Relaxed structures: ZrPtGe

Hydrostatic pressure was applied to ZrPtGe. The atoms and the lattice relaxed at each pressure.

ZrPtGe (F-43m), relaxed in r2SCAN (VASP):
{"group": "F-43m", "cell": {"a": 6.17}, "sites": [["Ge", "4b", 0, 0, 0.5], ["Pt", "4c", 0.25, 0.25, 0.25], ["Zr", "4a", 0, 0, 0]]}

ZrPtGe (F-43m), relaxed in HSE06 (VASP):
{"group": "F-43m", "cell": {"a": 6.154}, "sites": [["Ge", "4b", 0, 0, 0.5], ["Pt", "4c", 0.25, 0.25, 0.25], ["Zr", "4a", 0, 0, 0]]}

ZrPtGe (F-43m), relaxed in LDA (SIESTA):
{"group": "F-43m", "cell": {"a": 6.107}, "sites": [["Ge", "4b", 0, 0, 0.5], ["Pt", "4c", 0.25, 0.25, 0.25], ["Zr", "4a", 0, 0, 0]]}

ZrPtGe (F-43m), at 1.5 GPa, relaxed in r2SCAN (VASP):
{"group": "F-43m", "cell": {"a": 6.151}, "sites": [["Ge", "4b", 0, 0, 0.5], ["Pt", "4c", 0.25, 0.25, 0.25], ["Zr", "4a", 0, 0, 0]]}

ZrPtGe (F-43m), at 1.5 GPa, relaxed in PBEsol (Quantum ESPRESSO):
{"group": "F-43m", "cell": {"a": 6.109}, "sites": [["Ge", "4b", 0, 0, 0.5], ["Pt", "4c", 0.25, 0.25, 0.25], ["Zr", "4a", 0, 0, 0]]}

ZrPtGe (F-43m), at 1.5 GPa, relaxed in HSE06 (VASP):
{"group": "F-43m", "cell": {"a": 6.135}, "sites": [["Ge", "4b", 0, 0, 0.5], ["Pt", "4c", 0.25, 0.25, 0.25], ["Zr", "4a", 0, 0, 0]]}

ZrPtGe (F-43m), at 1.5 GPa, relaxed in LDA (SIESTA):
{"group": "F-43m", "cell": {"a": 6.089}, "sites": [["Ge", "4b", 0, 0, 0.5], ["Pt", "4c", 0.25, 0.25, 0.25], ["Zr", "4a", 0, 0, 0]]}

ZrPtGe (F-43m), at 3 GPa, relaxed in r2SCAN (VASP):
{"group": "F-43m", "cell": {"a": 6.133}, "sites": [["Ge", "4b", 0, 0, 0.5], ["Pt", "4c", 0.25, 0.25, 0.25], ["Zr", "4a", 0, 0, 0]]}

ZrPtGe (F-43m), at 3 GPa, relaxed in HSE06 (VASP):
{"group": "F-43m", "cell": {"a": 6.118}, "sites": [["Ge", "4b", 0, 0, 0.5], ["Pt", "4c", 0.25, 0.25, 0.25], ["Zr", "4a", 0, 0, 0]]}

ZrPtGe (F-43m), at 3 GPa, relaxed in LDA (SIESTA):
{"group": "F-43m", "cell": {"a": 6.071}, "sites": [["Ge", "4b", 0, 0, 0.5], ["Pt", "4c", 0.25, 0.25, 0.25], ["Zr", "4a", 0, 0, 0]]}

ZrPtGe (F-43m), at 4.5 GPa, relaxed in r2SCAN (VASP):
{"group": "F-43m", "cell": {"a": 6.115}, "sites": [["Ge", "4b", 0, 0, 0.5], ["Pt", "4c", 0.25, 0.25, 0.25], ["Zr", "4a", 0, 0, 0]]}

ZrPtGe (F-43m), at 4.5 GPa, relaxed in PBEsol (Quantum ESPRESSO):
{"group": "F-43m", "cell": {"a": 6.074}, "sites": [["Ge", "4b", 0, 0, 0.5], ["Pt", "4c", 0.25, 0.25, 0.25], ["Zr", "4a", 0, 0, 0]]}

ZrPtGe (F-43m), at 4.5 GPa, relaxed in HSE06 (VASP):
{"group": "F-43m", "cell": {"a": 6.101}, "sites": [["Ge", "4b", 0, 0, 0.5], ["Pt", "4c", 0.25, 0.25, 0.25], ["Zr", "4a", 0, 0, 0]]}

ZrPtGe (F-43m), at 4.5 GPa, relaxed in LDA (SIESTA):
{"group": "F-43m", "cell": {"a": 6.054}, "sites": [["Ge", "4b", 0, 0, 0.5], ["Pt", "4c", 0.25, 0.25, 0.25], ["Zr", "4a", 0, 0, 0]]}

ZrPtGe (F-43m), at 6 GPa, relaxed in r2SCAN (VASP):
{"group": "F-43m", "cell": {"a": 6.099}, "sites": [["Ge", "4b", 0, 0, 0.5], ["Pt", "4c", 0.25, 0.25, 0.25], ["Zr", "4a", 0, 0, 0]]}

ZrPtGe (F-43m), at 6 GPa, relaxed in HSE06 (VASP):
{"group": "F-43m", "cell": {"a": 6.084}, "sites": [["Ge", "4b", 0, 0, 0.5], ["Pt", "4c", 0.25, 0.25, 0.25], ["Zr", "4a", 0, 0, 0]]}

ZrPtGe (F-43m), at 6 GPa, relaxed in LDA (SIESTA):
{"group": "F-43m", "cell": {"a": 6.038}, "sites": [["Ge", "4b", 0, 0, 0.5], ["Pt", "4c", 0.25, 0.25, 0.25], ["Zr", "4a", 0, 0, 0]]}
